Relaxed structures: In3SbTe2

In In3SbTe2, one Te atom in 8 was replaced by P or Se. All runs used one cell of 24 atoms, in which the atoms and the lattice relaxed.

In3SbTe2 (P-3m1), relaxed in r2SCAN:
{"group": "P-3m1", "cell": {"a": 4.359, "c": 10.718}, "sites": [["In", "1a", 0, 0, 0], ["In", "2d", "1/3", "2/3", 0.3464], ["Sb", "1b", 0, 0, 0.5], ["Te", "2d", "1/3", "2/3", 0.8326]]}

In3SbTe2 (P-3m1), relaxed in PBEsol:
{"group": "P-3m1", "cell": {"a": 4.309, "c": 10.635}, "sites": [["In", "1a", 0, 0, 0], ["In", "2d", "1/3", "2/3", 0.6549], ["Sb", "1b", 0, 0, 0.5], ["Te", "2d", "1/3", "2/3", 0.1681]]}

In3SbTe2 (P-3m1), relaxed in r2SCAN+D4+SOC:
{"group": "P-3m1", "cell": {"a": 4.336, "c": 10.695}, "sites": [["In", "1a", 0, 0, 0], ["In", "2d", "1/3", "2/3", 0.6539], ["Sb", "1b", 0, 0, 0.5], ["Te", "2d", "1/3", "2/3", 0.1672]]}

In3SbTe2 (P-3m1), relaxed in HSE06:
{"group": "P-3m1", "cell": {"a": 4.346, "c": 10.69}, "sites": [["In", "1a", 0, 0, 0], ["In", "2d", "1/3", "2/3", 0.6536], ["Sb", "1b", 0, 0, 0.5], ["Te", "2d", "1/3", "2/3", 0.1671]]}

In3SbTe2 (P-3m1), relaxed in HISS:
{"group": "P-3m1", "cell": {"a": 4.329, "c": 10.647}, "sites": [["In", "1a", 0, 0, 0], ["In", "2d", "1/3", "2/3", 0.3474], ["Sb", "1b", 0, 0, 0.5], ["Te", "2d", "1/3", "2/3", 0.8347]]}

P substituting for Te in In3SbTe2 (P-3m1), 1 in 8, relaxed in r2SCAN:
{"group": "P3m1", "cell": {"a": 8.661, "c": 10.552}, "sites": [["In", "1a", 0, 0, 0.3465], ["In", "1b", "1/3", "2/3", 0.0007], ["In", "1c", "2/3", "1/3", 0.6545], ["In", "3d", 0.1562, 0.3123, 0.6658], ["In", "3d", 0.3052, 0.1526, 0.9857], ["In", "3d", 0.5001, 0.0002, 0.3458], ["P", "1a", 0, 0, 0.8321], ["Sb", "1b", "1/3", "2/3", 0.5047], ["Sb", "3d", 0.3335, 0.1667, 0.5007], ["Te", "1c", "2/3", "1/3", 0.1652], ["Te", "3d", 0.1664, 0.3327, 0.1672], ["Te", "3d", 0.5002, 0.0004, 0.8336]]}

P substituting for Te in In3SbTe2 (P-3m1), 1 in 8, relaxed in PBEsol:
{"group": "P3m1", "cell": {"a": 8.56, "c": 10.483}, "sites": [["In", "1a", 0, 0, 0.3449], ["In", "1b", "1/3", "2/3", 0.0001], ["In", "1c", "2/3", "1/3", 0.6558], ["In", "3d", 0.0009, 0.5005, 0.3441], ["In", "3d", 0.155, 0.31, 0.6682], ["In", "3d", 0.307, 0.1535, 0.9866], ["P", "1a", 0, 0, 0.8313], ["Sb", "1b", "1/3", "2/3", 0.5069], ["Sb", "3d", 0.3338, 0.1669, 0.5002], ["Te", "1c", "2/3", "1/3", 0.1631], ["Te", "3d", 0.1665, 0.333, 0.1676], ["Te", "3d", 0.5001, 0.0003, 0.8325]]}

P substituting for Te in In3SbTe2 (P-3m1), 1 in 8, relaxed in r2SCAN+D4+SOC:
{"group": "P3m1", "cell": {"a": 8.615, "c": 10.532}, "sites": [["In", "1a", 0, 0, 0.3459], ["In", "1b", "1/3", "2/3", 0.0005], ["In", "1c", "2/3", "1/3", 0.6549], ["In", "3d", 0.0001, 0.5001, 0.3453], ["In", "3d", 0.1558, 0.3116, 0.6668], ["In", "3d", 0.3057, 0.1529, 0.9859], ["P", "1a", 0, 0, 0.832], ["Sb", "1b", "1/3", "2/3", 0.5053], ["Sb", "3d", 0.3334, 0.1667, 0.5005], ["Te", "1c", "2/3", "1/3", 0.1644], ["Te", "3d", 0.1664, 0.3328, 0.1671], ["Te", "3d", 0.5002, 0.0005, 0.8334]]}

P substituting for Te in In3SbTe2 (P-3m1), 1 in 8, relaxed in HSE06:
{"group": "P3m1", "cell": {"a": 8.637, "c": 10.519}, "sites": [["In", "1a", 0, 0, 0.3467], ["In", "1b", "1/3", "2/3", 0.0008], ["In", "1c", "2/3", "1/3", 0.6546], ["In", "3d", 0.1562, 0.3123, 0.6655], ["In", "3d", 0.3049, 0.1525, 0.9856], ["In", "3d", 0.5, 0.0001, 0.3458], ["P", "1a", 0, 0, 0.8326], ["Sb", "1b", "1/3", "2/3", 0.5048], ["Sb", "3d", 0.3338, 0.1669, 0.5005], ["Te", "1c", "2/3", "1/3", 0.165], ["Te", "3d", 0.1664, 0.3328, 0.1671], ["Te", "3d", 0.5002, 0.0005, 0.834]]}

Se substituting for Te in In3SbTe2 (P-3m1), 1 in 8, relaxed in r2SCAN:
{"group": "P3m1", "cell": {"a": 8.687, "c": 10.641}, "sites": [["In", "1a", 0, 0, 0.3468], ["In", "1b", "1/3", "2/3", 0.0009], ["In", "1c", "2/3", "1/3", 0.6544], ["In", "3d", 0.1652, 0.3304, 0.6565], ["In", "3d", 0.3218, 0.1609, 0.9947], ["In", "3d", 0.5011, 0.0022, 0.3454], ["Sb", "1b", "1/3", "2/3", 0.4986], ["Sb", "3d", 0.3325, 0.1663, 0.5022], ["Se", "1a", 0, 0, 0.8369], ["Te", "1c", "2/3", "1/3", 0.1667], ["Te", "3d", 0.0003, 0.5002, 0.8328], ["Te", "3d", 0.166, 0.3321, 0.1668]]}

Se substituting for Te in In3SbTe2 (P-3m1), 1 in 8, relaxed in PBEsol:
{"group": "P3m1", "cell": {"a": 8.588, "c": 10.563}, "sites": [["In", "1a", 0, 0, 0.345], ["In", "1b", "1/3", "2/3", 0.0004], ["In", "1c", "2/3", "1/3", 0.6553], ["In", "3d", 0.1635, 0.3271, 0.6591], ["In", "3d", 0.3231, 0.1616, 0.995], ["In", "3d", 0.5002, 0.0003, 0.3445], ["Sb", "1b", "1/3", "2/3", 0.5011], ["Sb", "3d", 0.3328, 0.1664, 0.5014], ["Se", "1a", 0, 0, 0.8338], ["Te", "1c", "2/3", "1/3", 0.1666], ["Te", "3d", 0.0003, 0.5001, 0.8317], ["Te", "3d", 0.1662, 0.3325, 0.1675]]}

Se substituting for Te in In3SbTe2 (P-3m1), 1 in 8, relaxed in r2SCAN+D4+SOC:
{"group": "P3m1", "cell": {"a": 8.641, "c": 10.624}, "sites": [["In", "1a", 0, 0, 0.3464], ["In", "1b", "1/3", "2/3", 0.0008], ["In", "1c", "2/3", "1/3", 0.6546], ["In", "3d", 0.1648, 0.3295, 0.6573], ["In", "3d", 0.3222, 0.1611, 0.9947], ["In", "3d", 0.5009, 0.0017, 0.3452], ["Sb", "1b", "1/3", "2/3", 0.4992], ["Sb", "3d", 0.3326, 0.1663, 0.502], ["Se", "1a", 0, 0, 0.8368], ["Te", "1c", "2/3", "1/3", 0.1661], ["Te", "3d", 0.0003, 0.5001, 0.833], ["Te", "3d", 0.1661, 0.3321, 0.1665]]}

Se substituting for Te in In3SbTe2 (P-3m1), 1 in 8, relaxed in HSE06:
{"group": "P3m1", "cell": {"a": 8.661, "c": 10.624}, "sites": [["In", "1a", 0, 0, 0.3472], ["In", "1b", "1/3", "2/3", 0.0012], ["In", "1c", "2/3", "1/3", 0.6549], ["In", "3d", 0.1656, 0.3312, 0.6562], ["In", "3d", 0.3213, 0.1607, 0.9946], ["In", "3d", 0.5014, 0.0028, 0.3451], ["Sb", "1b", "1/3", "2/3", 0.4978], ["Sb", "3d", 0.3328, 0.1664, 0.5024], ["Se", "1a", 0, 0, 0.8379], ["Te", "1c", "2/3", "1/3", 0.1661], ["Te", "3d", 0.0003, 0.5002, 0.8335], ["Te", "3d", 0.166, 0.332, 0.1666]]}

Se substituting for Te in In3SbTe2 (P-3m1), 1 in 8, relaxed in HISS:
{"group": "P3m1", "cell": {"a": 8.628, "c": 10.595}, "sites": [["In", "1a", 0, 0, 0.349], ["In", "1b", "1/3", "2/3", 0.0019], ["In", "1c", "2/3", "1/3", 0.6547], ["In", "3d", 0.1676, 0.3352, 0.6534], ["In", "3d", 0.3201, 0.1601, 0.9943], ["In", "3d", 0.5024, 0.0049, 0.3453], ["Sb", "1b", "1/3", "2/3", 0.4958], ["Sb", "3d", 0.333, 0.1665, 0.503], ["Se", "1a", 0, 0, 0.8439], ["Te", "1c", "2/3", "1/3", 0.1637], ["Te", "3d", 0.0001, 0.5001, 0.8362], ["Te", "3d", 0.1658, 0.3316, 0.1647]]}
